Relaxed structures: YTaN2

In YTaN2, one Y atom in 7 was replaced by La or Lu. All runs used one cell of 28 atoms, in which the atoms and the lattice relaxed.

YTaN2 (R-3m), relaxed in r2SCAN+rVV10:
{"group": "R-3m", "cell": {"a": 3.227, "c": 16.067}, "sites": [["N", "6c", 0, 0, 0.2403], ["Ta", "3b", 0, 0, 0.5], ["Y", "3a", 0, 0, 0]]}

La substituting for Y in YTaN2 (R-3m), 1 in 7, relaxed in r2SCAN:
{"group": "R-3", "cell": {"a": 8.591, "c": 16.25}, "sites": [["La", "3a", 0, 0, 0], ["N", "6c", 0, 0, 0.2397], ["N", "18f", 0.0478, 0.8102, 0.4264], ["N", "18f", 0.0498, 0.8024, 0.9037], ["Ta", "3b", 0, 0, 0.5], ["Ta", "18f", 0.0493, 0.8092, 0.1668], ["Y", "18f", 0.0472, 0.8098, 0.6669]]}

La substituting for Y in YTaN2 (R-3m), 1 in 7, relaxed in PBEsol:
{"group": "R-3", "cell": {"a": 8.524, "c": 16.173}, "sites": [["La", "3a", 0, 0, 0], ["N", "6c", 0, 0, 0.24], ["N", "18f", 0.0475, 0.81, 0.4263], ["N", "18f", 0.05, 0.8032, 0.9041], ["Ta", "3b", 0, 0, 0.5], ["Ta", "18f", 0.0495, 0.8098, 0.1669], ["Y", "18f", 0.0471, 0.8097, 0.6668]]}

La substituting for Y in YTaN2 (R-3m), 1 in 7, relaxed in r2SCAN+rVV10:
{"group": "R-3", "cell": {"a": 8.569, "c": 16.218}, "sites": [["La", "3a", 0, 0, 0], ["N", "6c", 0, 0, 0.2398], ["N", "18f", 0.0478, 0.8102, 0.4264], ["N", "18f", 0.0498, 0.8024, 0.9038], ["Ta", "3b", 0, 0, 0.5], ["Ta", "18f", 0.0494, 0.8095, 0.1668], ["Y", "18f", 0.0473, 0.8098, 0.6669]]}

La substituting for Y in YTaN2 (R-3m), 1 in 7, relaxed in HSE06:
{"group": "R-3", "cell": {"a": 8.555, "c": 16.191}, "sites": [["La", "3a", 0, 0, 0], ["N", "6c", 0, 0, 0.24], ["N", "18f", 0.0478, 0.81, 0.4261], ["N", "18f", 0.0496, 0.8023, 0.904], ["Ta", "3b", 0, 0, 0.5], ["Ta", "18f", 0.0493, 0.8094, 0.1668], ["Y", "18f", 0.0472, 0.8098, 0.6669]]}

Lu substituting for Y in YTaN2 (R-3m), 1 in 7, relaxed in r2SCAN:
{"group": "R-3", "cell": {"a": 8.543, "c": 16.054}, "sites": [["Lu", "3a", 0, 0, 0], ["N", "6c", 0, 0, 0.2405], ["N", "18f", 0.0466, 0.8124, 0.9082], ["N", "18f", 0.0475, 0.8094, 0.4265], ["Ta", "3b", 0, 0, 0.5], ["Ta", "18f", 0.047, 0.8098, 0.1666], ["Y", "18f", 0.0479, 0.8093, 0.6666]]}

Lu substituting for Y in YTaN2 (R-3m), 1 in 7, relaxed in PBEsol:
{"group": "R-3", "cell": {"a": 8.482, "c": 15.972}, "sites": [["Lu", "3a", 0, 0, 0], ["N", "6c", 0, 0, 0.2407], ["N", "18f", 0.0465, 0.8121, 0.9083], ["N", "18f", 0.0476, 0.8095, 0.4263], ["Ta", "3b", 0, 0, 0.5], ["Ta", "18f", 0.0469, 0.8095, 0.1666], ["Y", "18f", 0.0479, 0.8093, 0.6666]]}

Lu substituting for Y in YTaN2 (R-3m), 1 in 7, relaxed in r2SCAN+rVV10:
{"group": "R-3", "cell": {"a": 8.523, "c": 16.02}, "sites": [["Lu", "3a", 0, 0, 0], ["N", "6c", 0, 0, 0.2406], ["N", "18f", 0.0465, 0.8123, 0.9083], ["N", "18f", 0.0475, 0.8095, 0.4265], ["Ta", "3b", 0, 0, 0.5], ["Ta", "18f", 0.0469, 0.8097, 0.1666], ["Y", "18f", 0.0479, 0.8093, 0.6666]]}

Lu substituting for Y in YTaN2 (R-3m), 1 in 7, relaxed in HSE06:
{"group": "R-3", "cell": {"a": 8.511, "c": 16.009}, "sites": [["Lu", "3a", 0, 0, 0], ["N", "6c", 0, 0, 0.2408], ["N", "18f", 0.0468, 0.8118, 0.9082], ["N", "18f", 0.0475, 0.8095, 0.4262], ["Ta", "3b", 0, 0, 0.5], ["Ta", "18f", 0.0471, 0.8098, 0.1667], ["Y", "18f", 0.0478, 0.8093, 0.6666]]}
